V2Bi2Al2O9 (Pbam)

The starting structure is that of Bi2Fe2Al2O9 (Pbam), with Fe replaced by V.

VASP relaxed the atoms and the lattice in PBE+U, with PBE PAW potentials (O, Al, V_pv, Bi), a 520 eV cutoff, Gaussian smearing of 0.05 eV, U = 3.25 eV on V d and 3×3×4 k-points along the computed cell's own vectors. r2SCAN was run once at that geometry, with no U, from the same starting spins. The spins are collinear and spin–orbit coupling is left out, so no moment has an orbital part. An atom's moment is the part within a sphere round it, so the atoms' moments needn't add up to the cell's. In a test, such moments on V to Ni lay typically 0.2 to 0.4 μB from measured ordered moments. In a test, a search of spin orders like the one below ended with antiparallel spins for three in four known antiferromagnets, and with parallel ones for seven in eight ferromagnets.

Computing times, on virtual CPUs of a shared server
Method | k-points | Work | Runs | Total CPU time
PBE+U (VASP) | 3×3×4 | 1 cell of 30 atoms, relaxed | 9 | 12 h
r2SCAN (VASP) | 3×3×4 | 1 cell of 30 atoms, fixed geometry | 1 | 74 min
A total includes any relaxation, mostly from another method's geometry, and further runs for band edges, spin states, other properties or references, whose cells and meshes can differ.

The PBE+U formation energy is against the pure elements, each relaxed by the same method but with no U on V. It includes the fitted corrections of Wang et al. (2021) that the Materials Project uses: −0.687 eV for each O and −1.700 eV for each V. In a test on known compounds, such values lay typically 0.05 eV per atom from measured enthalpies, and over 0.18 in one case of ten. It doesn't show whether the crystal is stable against other compounds.

The crystal is orthorhombic (Pbam). Its 30-atom cell in extended XYZ format, in Å:
30
Lattice="8.0602 0 0 0 8.4483 0 0 0 5.9703" pbc="T T T"
O 7.097 2.392 1.519
O 0.964 6.057 1.519
O 3.066 1.832 4.451
O 4.994 6.616 4.451
O 0.964 6.057 4.451
O 7.097 2.392 4.451
O 4.994 6.616 1.519
O 3.066 1.832 1.519
O 5.283 0.501 0
O 2.777 7.948 0
O 1.253 3.724 0
O 6.807 4.725 0
O 4.03 4.224 2.985
O 0 0 2.985
O 5.244 0.76 2.985
O 2.817 7.688 2.985
O 1.214 3.464 2.985
O 6.847 4.984 2.985
Al 6.924 1.324 2.985
Al 1.136 7.124 2.985
Al 2.894 2.9 2.985
Al 5.166 5.549 2.985
V 0 4.224 1.578
V 4.03 0 4.392
V 0 4.224 4.392
V 4.03 0 1.578
Bi 5.542 2.688 0
Bi 2.518 5.76 0
Bi 1.512 1.536 0
Bi 6.548 6.912 0

Spin moments in μB, in the same order of atoms:
PBE+U: −0.01 −0.01 −0.01 −0.01 0.01 0.01 0.01 0.01 0.00 0.00 0.00 0.00 0.00 0.00 0.00 0.00 0.00 0.00 0.00 0.00 0.00 0.00 1.85 1.85 −1.85 −1.85 0.00 0.00 0.00 0.00
r2SCAN: −0.01 −0.01 −0.01 −0.01 0.01 0.01 0.01 0.01 0.00 0.00 0.00 0.00 0.00 0.00 0.00 0.00 0.00 0.00 0.00 0.00 0.00 0.00 1.77 1.77 −1.77 −1.77 0.00 0.00 0.00 0.00

Net spin moment of the 30-atom cell: PBE+U gives 0.00 μB, r2SCAN gives 0.01 μB
Formation energy: PBE+U gives −2.551 eV/atom
Volume: PBE+U gives 13.55 Å³ per atom

In PBE+U the state given has antiparallel spins that cancel, and a gap at the computed k-points. Its spins started with sizes of 3 μB on V. The crystal was first relaxed from a start with parallel spins, and two other patterns of signs were then tried at that geometry. The lower lay 200 meV per atom of V below the first state, so it was relaxed in its turn and is the one given. The first had parallel spins, with a net moment of 8.00 μB for this cell. An order that wasn't tried may lie lower. The relaxation kept the symmetry of the atoms and their starting spins. Any distortions of under 0.02 Å were then averaged out.